Relaxed structures: Mo2SBr2

In Mo2SBr2, one Br atom in 12 (2-fold site) was replaced by Cl, Se or Te. All runs used one cell of 30 atoms, in which the atoms and the lattice relaxed.

Cl substituting for Br (2-fold site) in Mo2SBr2 (Cmcm), 1 in 12, relaxed in r2SCAN+D3(BJ):
30
Lattice="-0.1398 -6.6144 0 -8.586 3.126 0 0 0 -11.9503" pbc="T T T"
Br -2.742 -4.864 -11.207
Mo -0.115 -4.924 -11.225
Br -6.072 -1.848 -11.167
Mo -1.341 -0.528 -10.754
Mo -7.292 2.544 -10.741
S -0.066 -2.532 -10.417
S -0.149 -6.02 -8.963
Br -3.168 -1.295 -8.963
Br -5.491 1.727 -8.963
S -0.066 -2.532 -7.508
Mo -1.341 -0.528 -7.172
Mo -7.292 2.544 -7.184
Br -6.072 -1.848 -6.759
Br -2.742 -4.864 -6.719
Mo -0.115 -4.924 -6.7
Mo -0.036 -1.684 -5.24
Br -2.667 -1.631 -5.18
Br -5.992 1.383 -5.202
Mo -7.394 -2.953 -4.767
Mo -1.444 -6.027 -4.746
S -8.67 -0.948 -4.435
Cl -3.111 -5.296 -2.988
Br -5.553 -2.2 -2.988
S -8.581 2.53 -2.988
S -8.67 -0.948 -1.541
Mo -1.444 -6.027 -1.229
Mo -7.394 -2.953 -1.208
Br -2.667 -1.631 -0.795
Br -5.992 1.383 -0.773
Mo -0.036 -1.684 -0.736

Cl substituting for Br (2-fold site) in Mo2SBr2 (Cmcm), 1 in 12, relaxed in rVV10:
30
Lattice="-0.0552 -6.6894 0 -8.6222 3.2719 0 0 0 -12.1133" pbc="T T T"
Mo -0.053 -4.971 -11.379
Br -2.719 -4.945 -11.356
Br -6.008 -1.71 -11.321
Mo -1.356 -0.554 -10.895
Mo -7.294 2.698 -10.885
S -0.031 -2.56 -10.552
S -0.068 -6.085 -9.085
Br -3.204 -1.352 -9.085
Br -5.454 1.881 -9.085
S -0.031 -2.56 -7.618
Mo -1.356 -0.554 -7.275
Mo -7.294 2.698 -7.286
Mo -0.053 -4.971 -6.791
Br -2.719 -4.945 -6.814
Br -6.008 -1.71 -6.849
Br -2.683 -1.699 -5.254
Mo -0.014 -1.712 -5.311
Br -5.966 1.536 -5.265
Mo -1.393 -6.111 -4.807
Mo -7.331 -2.855 -4.826
S -0.036 -4.122 -4.488
Cl -3.096 -5.391 -3.028
Br -5.473 -2.057 -3.028
S -8.612 2.664 -3.028
S -0.036 -4.122 -1.569
Mo -1.393 -6.111 -1.25
Mo -7.331 -2.855 -1.231
Br -2.683 -1.699 -0.803
Br -5.966 1.536 -0.791
Mo -0.014 -1.712 -0.746

Se substituting for Br (2-fold site) in Mo2SBr2 (Cmcm), 1 in 12, relaxed in r2SCAN+D3(BJ):
30
Lattice="0.0312 -6.5771 0 -8.7045 3.3289 0 0 0 -11.8442" pbc="T T T"
Br -2.614 -4.908 -11.096
Mo 0.013 -4.887 -11.104
Br -6.059 -1.546 -11.059
Mo -1.331 -0.566 -10.665
Mo -7.39 2.774 -10.652
S -0.004 -2.517 -10.298
S 0.012 -5.983 -8.883
Br -3.147 -1.365 -8.883
Br -5.567 1.972 -8.883
S -0.004 -2.517 -7.468
Mo -1.331 -0.566 -7.101
Mo -7.39 2.774 -7.114
Br -2.614 -4.908 -6.671
Mo 0.013 -4.887 -6.662
Br -6.059 -1.546 -6.707
Mo -8.691 1.634 -5.152
Br -2.611 -1.728 -5.127
Br -6.056 1.657 -5.132
Mo -1.316 -6.002 -4.659
Mo -7.34 -2.674 -4.708
S -8.674 -0.73 -4.352
Se -3.04 -5.232 -2.961
Br -5.528 -1.84 -2.961
S -8.683 2.712 -2.961
S -8.674 -0.73 -1.57
Mo -1.316 -6.002 -1.264
Mo -7.34 -2.674 -1.214
Br -2.611 -1.728 -0.795
Mo -8.691 1.634 -0.77
Br -6.056 1.657 -0.79

Se substituting for Br (2-fold site) in Mo2SBr2 (Cmcm), 1 in 12, relaxed in rVV10:
30
Lattice="0.03 -6.6628 0 -8.6975 3.3708 0 0 0 -12.0231" pbc="T T T"
Br -2.655 -4.964 -11.261
Mo 0.013 -4.946 -11.272
Br -6.012 -1.561 -11.226
Mo -1.354 -0.575 -10.821
Mo -7.358 2.805 -10.81
S -0.004 -2.548 -10.455
S 0.012 -6.062 -9.017
Br -3.196 -1.395 -9.017
Br -5.509 1.983 -9.017
S -0.004 -2.548 -7.579
Mo -1.354 -0.575 -7.214
Mo -7.358 2.805 -7.225
Br -2.655 -4.964 -6.774
Mo 0.013 -4.946 -6.763
Br -6.012 -1.561 -6.809
Br -2.651 -1.757 -5.205
Mo -8.685 1.651 -5.232
Br -6.009 1.669 -5.206
Mo -7.312 -2.709 -4.776
Mo -1.342 -6.077 -4.727
S -8.669 -0.742 -4.424
Se -3.096 -5.29 -3.006
Br -5.473 -1.851 -3.006
S -8.676 2.748 -3.006
S -8.669 -0.742 -1.587
Mo -1.342 -6.077 -1.285
Mo -7.312 -2.709 -1.235
Br -2.651 -1.757 -0.807
Mo -8.685 1.651 -0.78
Br -6.009 1.669 -0.805

Te substituting for Br (2-fold site) in Mo2SBr2 (Cmcm), 1 in 12, spin-polarized, relaxed in r2SCAN+D3(BJ):
30
Lattice="0.2365 -6.6155 0 -8.8621 3.6164 0 0 0 -12.0007" pbc="T T T"
Mo -8.678 -1.317 -11.259
Br -2.442 -5.02 -11.184
Br -6.047 -1.224 -11.234
Mo -7.284 -3.519 -10.792
Mo -1.289 -0.608 -10.772
S -8.766 1.074 -10.458
Br -5.45 -4.282 -9.001
S -8.624 -2.411 -9.001
Br -3.084 -1.443 -9.001
S -8.766 1.074 -7.543
Mo -7.284 -3.519 -7.209
Mo -1.289 -0.608 -7.229
Br -2.442 -5.02 -6.817
Br -6.047 -1.224 -6.767
Mo -8.678 -1.317 -6.742
Mo 0.058 -1.691 -5.272
Br -2.569 -1.786 -5.249
Br -6.177 2.011 -5.227
Mo -7.331 -2.405 -4.788
Mo -1.355 0.508 -4.802
S -8.714 -0.471 -4.476
Te -3.008 -5.176 -3
Br -5.528 -1.555 -3
S 0.007 -0.601 -3
S -8.714 -0.471 -1.524
Mo -7.331 -2.405 -1.212
Mo -1.355 0.508 -1.199
Br -2.569 -1.786 -0.752
Br -6.177 2.011 -0.774
Mo 0.058 -1.691 -0.728

Te substituting for Br (2-fold site) in Mo2SBr2 (Cmcm), 1 in 12, spin-polarized, relaxed in rVV10:
30
Lattice="0.1582 -6.6807 0 -8.8367 3.5481 0 0 0 -12.1148" pbc="T T T"
Mo -8.712 -1.425 -11.355
Br -2.544 -5.029 -11.292
Br -6.037 -1.362 -11.324
Mo -1.327 -0.605 -10.875
Mo -7.477 2.999 -10.886
S 0.06 -2.565 -10.542
S -8.677 -2.539 -9.086
Br -3.165 -1.45 -9.086
Br -5.613 2.197 -9.086
S 0.06 -2.565 -7.63
Mo -1.327 -0.605 -7.298
Mo -7.477 2.999 -7.286
Br -2.544 -5.029 -6.88
Mo -8.712 -1.425 -6.817
Br -6.037 -1.362 -6.848
Br -2.625 -1.787 -5.278
Mo 0.041 -1.714 -5.304
Br -6.126 1.884 -5.271
Mo -7.344 -2.539 -4.827
Mo -1.375 0.548 -4.825
S -8.728 -0.579 -4.498
Te -3.149 -5.203 -3.029
Br -5.508 -1.68 -3.029
S 0.007 -0.605 -3.029
S -8.728 -0.579 -1.559
Mo -7.344 -2.539 -1.231
Mo -1.375 0.548 -1.232
Br -2.625 -1.787 -0.78
Mo 0.041 -1.714 -0.754
Br -6.126 1.884 -0.786
